Relaxed structures: Mg5Zn

Films of Mg5Zn with (10-10) faces were cut to different thicknesses. Each has the bulk's composition, and bare surfaces. Indices refer to the conventional cell of the ordered crystal (R32). On the hexagonal axes of the simpler crystal in which Mg and Zn aren't told apart, (10-10) is of the type {11-20}. The in-plane lattice was held at the bulk's, and all atoms relaxed.

The (10-10) surface of Mg5Zn (R32), 4.6 Å film, relaxed in r2SCAN:
18
Lattice="5.345 0 0 0 15.1107 0 0 0 16.1547" pbc="T T F"
Mg 2.707 7.469 6.344
Mg 2.809 2.554 6.535
Mg 0.761 4.842 6.527
Mg 0.985 10.152 6.527
Mg 0.936 0.092 6.559
Zn 2.548 12.572 7.064
Mg 3.567 15.101 7.994
Zn 5.272 2.518 8.077
Mg 5.288 7.517 8.084
Mg 3.63 10.074 8.077
Mg 5.288 12.63 8.071
Mg 3.567 5.046 8.16
Zn 2.548 7.576 9.091
Mg 0.761 0.194 9.628
Mg 2.809 2.483 9.62
Mg 0.936 4.945 9.596
Mg 0.985 9.996 9.628
Mg 2.707 12.679 9.811

The (10-10) surface of Mg5Zn (R32), 4.6 Å film, relaxed in PBEsol:
18
Lattice="5.3387 0 0 0 15.0833 0 0 0 16.1547" pbc="T T F"
Mg 2.691 7.461 6.324
Mg 2.847 2.545 6.509
Mg 0.752 4.806 6.5
Mg 0.977 10.145 6.52
Mg 0.916 0.118 6.559
Zn 2.551 12.552 7.079
Mg 3.554 15.075 8.007
Zn 5.277 2.514 8.077
Mg 3.554 5.036 8.148
Mg 5.283 7.493 8.07
Mg 3.631 10.056 8.077
Mg 5.283 12.618 8.085
Zn 2.551 7.56 9.075
Mg 2.847 2.483 9.646
Mg 0.916 4.909 9.595
Mg 0.977 9.966 9.635
Mg 0.752 0.222 9.655
Mg 2.691 12.65 9.831

The (10-10) surface of Mg5Zn (R32), 6.2 Å film, relaxed in r2SCAN:
24
Lattice="5.345 0 0 0 15.1107 0 0 0 17.6958" pbc="T T F"
Mg 3.599 2.272 6.301
Mg 0.973 9.923 6.607
Mg 0.961 0.493 6.716
Mg 2.128 6.876 6.667
Mg 1.052 3.82 6.799
Zn 2.504 12.538 7.049
Mg 5.282 12.631 7.701
Mg 3.576 10.189 7.923
Mg 3.819 4.746 8.106
Mg 3.528 14.918 8.052
Mg 4.982 7.623 8.307
Zn 5.011 2.122 8.608
Zn 2.339 7.952 9.088
Mg 2.309 2.45 9.389
Mg 1.147 5.328 9.59
Mg 0.855 10.266 9.644
Mg 0.903 14.996 9.772
Mg 2.609 12.554 9.995
Zn 5.177 12.646 10.647
Mg 3.724 6.254 10.896
Mg 4.8 3.198 11.029
Mg 3.634 9.58 10.98
Mg 3.645 0.15 11.088
Mg 0.927 7.801 11.395

The (10-10) surface of Mg5Zn (R32), 6.2 Å film, relaxed in PBEsol:
24
Lattice="5.3387 0 0 0 15.0833 0 0 0 17.6958" pbc="T T F"
Mg 3.501 2.389 6.37
Mg 2.382 7.302 6.471
Mg 0.912 10.104 6.459
Mg 0.98 4.153 6.721
Mg 0.945 0.57 6.772
Zn 2.483 12.599 7.08
Mg 5.226 12.67 7.747
Mg 3.531 10.101 7.871
Mg 3.641 4.935 8.038
Mg 3.533 15.015 8.133
Mg 5.119 7.544 8.185
Zn 5.117 2.421 8.555
Zn 2.448 7.635 9.141
Mg 2.449 2.511 9.511
Mg 0.864 10.124 9.563
Mg 0.971 5.121 9.658
Mg 0.861 15.038 9.825
Mg 2.557 12.469 9.949
Zn 5.152 12.54 10.616
Mg 3.615 9.486 10.924
Mg 3.65 5.903 10.975
Mg 5.051 2.754 11.225
Mg 3.581 15.035 11.237
Mg 0.832 7.666 11.325

The (10-10) surface of Mg5Zn (R32), 7.7 Å film, relaxed in r2SCAN:
30
Lattice="5.345 0 0 0 15.1107 0 0 0 19.237" pbc="T T F"
Mg 1.068 10.038 6.286
Mg 3.408 2.696 6.497
Mg 2.671 7.28 6.528
Mg 0.72 1.162 6.773
Mg 0.878 4.437 6.867
Zn 2.645 12.315 6.908
Mg 0.016 12.768 7.475
Mg 3.707 9.968 7.815
Mg 3.263 14.973 7.806
Mg 0.081 7.435 8.02
Mg 3.592 5.075 8.351
Zn 5.023 2.702 8.918
Mg 1.008 10.02 9.333
Mg 2.374 2.436 9.482
Mg 0.514 0 9.618
Zn 2.716 7.555 9.618
Mg 2.374 12.675 9.755
Mg 1.008 5.09 9.904
Zn 5.023 12.409 10.319
Mg 3.592 10.035 10.886
Mg 0.081 7.676 11.217
Mg 3.263 0.138 11.431
Mg 3.707 5.142 11.422
Mg 0.016 2.343 11.762
Zn 2.645 2.795 12.329
Mg 0.878 10.674 12.37
Mg 0.72 13.949 12.464
Mg 2.671 7.831 12.709
Mg 3.408 12.415 12.74
Mg 1.068 5.073 12.951

The (10-10) surface of Mg5Zn (R32), 7.7 Å film, relaxed in PBEsol:
30
Lattice="5.3387 0 0 0 15.0833 0 0 0 19.237" pbc="T T F"
Mg 1.055 10.03 6.297
Mg 3.413 2.685 6.487
Mg 2.669 7.283 6.517
Mg 0.73 1.129 6.763
Mg 0.886 4.433 6.852
Zn 2.626 12.312 6.93
Mg 5.338 12.75 7.485
Mg 3.698 9.963 7.829
Mg 3.272 14.957 7.829
Mg 0.075 7.427 8.023
Mg 3.588 5.069 8.34
Zn 5.022 2.688 8.901
Mg 1.002 10.002 9.348
Mg 2.379 2.438 9.478
Mg 0.532 0 9.618
Zn 2.702 7.542 9.618
Mg 2.379 12.645 9.759
Mg 1.002 5.081 9.889
Zn 5.022 12.396 10.336
Mg 3.588 10.014 10.897
Mg 0.075 7.656 11.214
Mg 3.272 0.126 11.408
Mg 3.698 5.12 11.408
Mg 5.338 2.333 11.752
Zn 2.626 2.772 12.307
Mg 0.886 10.65 12.385
Mg 0.73 13.954 12.474
Mg 2.669 7.8 12.72
Mg 3.413 12.398 12.75
Mg 1.055 5.053 12.94

The (10-10) surface of Mg5Zn (R32), 9.2 Å film, relaxed in r2SCAN:
36
Lattice="5.345 0 0 0 15.1107 0 0 0 20.7781" pbc="T T F"
Mg 3.434 2.779 6.342
Mg 2.911 7.225 6.437
Mg 1.048 9.814 6.388
Mg 0.79 1.246 6.523
Mg 0.865 4.421 6.91
Zn 2.565 12.037 6.937
Mg 3.349 14.904 7.495
Mg 5.267 12.425 7.666
Mg 0.324 7.34 8.059
Mg 3.657 9.698 8.082
Mg 3.53 5.108 8.455
Zn 4.911 2.485 8.695
Mg 0.72 14.935 9.239
Mg 2.262 2.43 9.272
Mg 0.991 10.046 9.568
Mg 2.666 12.537 9.628
Zn 2.631 7.559 9.921
Mg 0.84 4.962 10.009
Mg 3.513 0.075 10.769
Zn 5.303 12.589 10.857
Mg 5.338 7.61 11.15
Mg 3.663 10.102 11.21
Mg 4.934 2.607 11.506
Mg 3.392 5.212 11.54
Zn 2.239 2.552 12.083
Mg 0.858 15.04 12.323
Mg 0.985 10.449 12.696
Mg 2.996 12.808 12.719
Mg 2.594 7.723 13.112
Mg 0.676 5.244 13.283
Zn 5.237 8.111 13.841
Mg 3.537 0.616 13.868
Mg 3.462 3.791 14.255
Mg 0.239 12.923 14.341
Mg 0.761 2.258 14.436
Mg 3.721 10.334 14.39

The (10-10) surface of Mg5Zn (R32), 9.2 Å film, relaxed in PBEsol:
36
Lattice="5.3387 0 0 0 15.0833 0 0 0 20.7781" pbc="T T F"
Mg 3.437 2.786 6.337
Mg 2.934 7.206 6.412
Mg 1.049 9.792 6.388
Mg 0.785 1.243 6.514
Mg 0.862 4.419 6.906
Zn 2.568 12.017 6.959
Mg 3.339 14.873 7.482
Mg 5.262 12.41 7.659
Mg 0.347 7.317 8.056
Mg 3.659 9.668 8.087
Mg 3.522 5.118 8.47
Zn 4.909 2.493 8.703
Mg 0.713 14.92 9.233
Mg 2.263 2.432 9.271
Mg 0.987 10.022 9.572
Mg 2.638 12.521 9.645
Mg 0.83 4.942 10.017
Zn 2.607 7.55 9.958
Mg 3.499 0.085 10.761
Zn 5.277 12.561 10.82
Mg 5.308 7.59 11.133
Mg 3.656 10.089 11.206
Mg 4.932 2.596 11.507
Mg 3.382 5.191 11.545
Zn 2.24 2.535 12.075
Mg 0.853 14.993 12.308
Mg 0.989 10.443 12.691
Mg 3.017 12.794 12.722
Mg 2.592 7.701 13.119
Mg 0.669 5.238 13.296
Zn 5.237 8.094 13.819
Mg 3.531 0.609 13.872
Mg 3.455 3.785 14.264
Mg 0.767 2.242 14.442
Mg 3.718 10.319 14.39
Mg 0.264 12.905 14.366
